Relaxed structures: AuCuZn2

A uniaxial stress strained AuCuZn2 along [111]. Positive strain is tensile. The atoms and the rest of the lattice relaxed, so that the only stress is the imposed one.

AuCuZn2 (Fm-3m), -2% uniaxial strain along [111], relaxed in PBE (Quantum ESPRESSO) (doubtful):
{"group": "R-3m", "cell": {"a": 4.386, "c": 10.461}, "sites": [["Au", "3a", 0, 0, 0], ["Cu", "3b", 0, 0, 0.5], ["Zn", "6c", 0, 0, 0.2518]]}

AuCuZn2 (Fm-3m), -1% uniaxial strain along [111], relaxed in PBE (Quantum ESPRESSO) (doubtful):
{"group": "R-3m", "cell": {"a": 4.374, "c": 10.568}, "sites": [["Au", "3a", 0, 0, 0], ["Cu", "3b", 0, 0, 0.5], ["Zn", "6c", 0, 0, 0.251]]}

AuCuZn2 (Fm-3m), +1% uniaxial strain along [111], relaxed in PBE (Quantum ESPRESSO) (doubtful):
{"group": "R-3m", "cell": {"a": 4.341, "c": 10.782}, "sites": [["Au", "3a", 0, 0, 0], ["Cu", "3b", 0, 0, 0.5], ["Zn", "6c", 0, 0, 0.2489]]}

AuCuZn2 (Fm-3m), +2% uniaxial strain along [111], relaxed in PBE (Quantum ESPRESSO) (doubtful):
{"group": "R-3m", "cell": {"a": 4.328, "c": 10.888}, "sites": [["Au", "3a", 0, 0, 0], ["Cu", "3b", 0, 0, 0.5], ["Zn", "6c", 0, 0, 0.2479]]}

AuCuZn2 (Fm-3m), +2% uniaxial strain along [111], other dimensions held, relaxed in PBE (Quantum ESPRESSO) (doubtful):
{"group": "R-3m", "cell": {"a": 4.358, "c": 10.888}, "sites": [["Au", "3a", 0, 0, 0], ["Cu", "3b", 0, 0, 0.5], ["Zn", "6c", 0, 0, 0.2484]]}
